Relaxed structures: MgCdZn3Se5

In MgCdZn3Se5, every Cd atom was replaced by Be or Hg. Each began in the structure of MgCdZn3Se5, and the atoms and the lattice relaxed within its symmetry.

MgCdZn3Se5 (Imm2), relaxed in HSE06 (VASP):
{"group": "Imm2", "cell": {"a": 4.113, "b": 4.113, "c": 29.341}, "sites": [["Cd", "2b", 0, 0.5, 0.5009], ["Mg", "2b", 0, 0.5, 0.2983], ["Se", "2a", 0, 0, 0.0572], ["Se", "2a", 0, 0, 0.2464], ["Se", "2a", 0, 0, 0.4447], ["Se", "2a", 0, 0, 0.6516], ["Se", "2a", 0, 0, 0.8501], ["Zn", "2b", 0, 0.5, 0.1043], ["Zn", "2b", 0, 0.5, 0.699], ["Zn", "2b", 0, 0.5, 0.8976]]}

MgCdZn3Se5 (Imm2), relaxed in PBEsol (VASP):
{"group": "Imm2", "cell": {"a": 4.077, "b": 4.078, "c": 29.147}, "sites": [["Cd", "2a", 0, 0, 0.5012], ["Mg", "2a", 0, 0, 0.2982], ["Se", "2b", 0, 0.5, 0.0575], ["Se", "2b", 0, 0.5, 0.2454], ["Se", "2b", 0, 0.5, 0.4449], ["Se", "2b", 0, 0.5, 0.6512], ["Se", "2b", 0, 0.5, 0.851], ["Zn", "2a", 0, 0, 0.1042], ["Zn", "2a", 0, 0, 0.6983], ["Zn", "2a", 0, 0, 0.8981]]}

MgBeZn3Se5 (Imm2), relaxed in PBEsol (VASP):
{"group": "Imm2", "cell": {"a": 3.935, "b": 3.935, "c": 28.328}, "sites": [["Be", "2b", 0, 0.5, 0.4988], ["Mg", "2b", 0, 0.5, 0.6982], ["Se", "2a", 0, 0, 0.0401], ["Se", "2a", 0, 0, 0.2549], ["Se", "2a", 0, 0, 0.4574], ["Se", "2a", 0, 0, 0.6416], ["Se", "2a", 0, 0, 0.856], ["Zn", "2b", 0, 0.5, 0.091], ["Zn", "2b", 0, 0.5, 0.3054], ["Zn", "2b", 0, 0.5, 0.9065]]}

MgBeZn3Se5 (Imm2), relaxed in r2SCAN (VASP):
{"group": "Imm2", "cell": {"a": 3.954, "b": 3.954, "c": 28.413}, "sites": [["Be", "2b", 0, 0.5, 0.4989], ["Mg", "2b", 0, 0.5, 0.6983], ["Se", "2a", 0, 0, 0.0406], ["Se", "2a", 0, 0, 0.2543], ["Se", "2a", 0, 0, 0.4572], ["Se", "2a", 0, 0, 0.6423], ["Se", "2a", 0, 0, 0.8557], ["Zn", "2b", 0, 0.5, 0.0915], ["Zn", "2b", 0, 0.5, 0.305], ["Zn", "2b", 0, 0.5, 0.9063]]}

MgHgZn3Se5 (Imm2), relaxed in PBEsol (VASP):
{"group": "Imm2", "cell": {"a": 4.084, "b": 4.085, "c": 29.21}, "sites": [["Hg", "2a", 0, 0, 0.5012], ["Mg", "2a", 0, 0, 0.298], ["Se", "2b", 0, 0.5, 0.0584], ["Se", "2b", 0, 0.5, 0.2454], ["Se", "2b", 0, 0.5, 0.4439], ["Se", "2b", 0, 0.5, 0.6516], ["Se", "2b", 0, 0.5, 0.8506], ["Zn", "2a", 0, 0, 0.1047], ["Zn", "2a", 0, 0, 0.6985], ["Zn", "2a", 0, 0, 0.8976]]}

MgHgZn3Se5 (Imm2), relaxed in r2SCAN (VASP):
{"group": "Imm2", "cell": {"a": 4.1, "b": 4.1, "c": 29.381}, "sites": [["Hg", "2a", 0, 0, 0.499], ["Mg", "2a", 0, 0, 0.7021], ["Se", "2b", 0, 0.5, 0.0566], ["Se", "2b", 0, 0.5, 0.254], ["Se", "2b", 0, 0.5, 0.4413], ["Se", "2b", 0, 0.5, 0.6501], ["Se", "2b", 0, 0.5, 0.848], ["Zn", "2a", 0, 0, 0.103], ["Zn", "2a", 0, 0, 0.301], ["Zn", "2a", 0, 0, 0.8949]]}
